Relaxed structures: BiCuSeO

In BiCuSeO, one Cu atom in 8 was replaced by Co or Pt. All runs used one cell of 32 atoms, in which the atoms and the lattice relaxed.

Co substituting for Cu in BiCuSeO (P4/nmm), 1 in 8, spin-polarized, relaxed in r2SCAN (VASP):
{"group": "I-4m2", "cell": {"a": 7.852, "c": 18.093}, "sites": [["Bi", "8i", 0, 0.2486, 0.6812], ["Bi", "8i", 0, 0.2512, 0.1801], ["Co", "2a", 0, 0, 0], ["Cu", "2b", 0, 0, 0.5], ["Cu", "4f", 0, 0.5, 0.5021], ["Cu", "8g", 0.2476, 0.2476, 0.5], ["O", "2c", 0, 0.5, 0.25], ["O", "2d", 0, 0.5, 0.75], ["O", "4e", 0, 0, 0.2499], ["O", "8h", 0.2498, 0.2502, 0.75], ["Se", "8i", 0, 0.2466, 0.9147], ["Se", "8i", 0, 0.2509, 0.4139]]}

Co substituting for Cu in BiCuSeO (P4/nmm), 1 in 8, spin-polarized, relaxed in PBEsol (VASP):
{"group": "I-4m2", "cell": {"a": 7.796, "c": 17.816}, "sites": [["Bi", "8i", 0, 0.249, 0.6795], ["Bi", "8i", 0, 0.251, 0.1787], ["Co", "2a", 0, 0, 0], ["Cu", "2b", 0, 0, 0.5], ["Cu", "4f", 0, 0.5, 0.5036], ["Cu", "8g", 0.2483, 0.2483, 0.5], ["O", "2c", 0, 0.5, 0.25], ["O", "2d", 0, 0.5, 0.75], ["O", "4e", 0, 0, 0.2502], ["O", "8h", 0.2496, 0.2504, 0.75], ["Se", "8i", 0, 0.2431, 0.915], ["Se", "8i", 0, 0.2515, 0.4139]]}

Pt substituting for Cu in BiCuSeO (P4/nmm), 1 in 8, relaxed in r2SCAN (VASP):
32
Lattice="-0.0005 7.9157 -0.0062 -7.907 0.0005 0.0015 3.9515 3.9507 9.1074" pbc="T T T"
O -5.974 1.986 0.007
O -1.96 1.986 0.005
O -0.014 7.923 0.017
O -3.967 0.127 0.143
Bi -6.011 4.003 1.263
Bi -1.919 4.004 1.264
Bi -5.949 7.932 1.254
Bi -1.984 7.933 1.254
Se -0.011 2.051 2.931
Se -3.97 5.827 2.895
Se -3.965 2.093 3.036
Se -0.018 5.9 2.959
Cu -3.97 7.9 4.154
Cu -5.956 5.817 4.485
Cu -1.99 5.82 4.486
Cu -1.889 9.821 4.481
Cu 1.87 9.819 4.481
Cu -3.968 3.992 4.626
Cu -0.022 3.994 4.578
Pt -0.013 8.31 5.633
Se -2.331 7.816 5.962
Se 2.303 7.813 5.961
Se -1.981 3.941 6.126
Se 1.949 3.939 6.122
Bi -3.97 9.888 7.836
Bi -3.969 5.866 7.887
Bi -0.016 5.957 7.913
Bi -0.015 9.867 7.868
O -3.969 7.915 9.06
O -0.017 7.912 9.101
O -2.043 9.897 9.097
O 2.011 9.897 9.096

Pt substituting for Cu in BiCuSeO (P4/nmm), 1 in 8, relaxed in PBEsol (VASP):
32
Lattice="0.0002 7.8614 0.0162 -7.8509 -0.0002 -0.0004 3.9259 3.9496 8.9754" pbc="T T T"
O -5.926 1.972 0.013
O -1.952 1.972 0.014
O -3.939 3.935 0.008
O -3.939 0.103 0.123
O -0.013 7.863 0.054
Bi -5.969 3.959 1.276
Bi -1.909 3.959 1.276
Bi -5.904 7.868 1.291
Bi -1.973 7.868 1.291
Se -0.014 2.011 2.917
Se -3.939 5.766 2.853
Se -0.013 5.873 2.937
Se -3.939 2.084 2.963
Cu -3.94 7.831 4.091
Cu -1.923 1.958 4.437
Cu 1.896 1.958 4.436
Cu -5.898 5.806 4.426
Cu -1.979 5.805 4.426
Cu -0.013 3.958 4.512
Cu -3.938 3.946 4.572
Pt -0.014 8.292 5.494
Se -2.317 7.779 5.895
Se 2.29 7.779 5.896
Se -1.96 3.939 6.057
Se 1.935 3.939 6.056
Bi -3.938 9.852 7.716
Bi -3.938 5.85 7.755
Bi -0.013 5.96 7.762
Bi -0.013 9.85 7.761
O -3.938 7.879 8.932
O -2.019 9.854 8.984
O 1.994 9.854 8.985
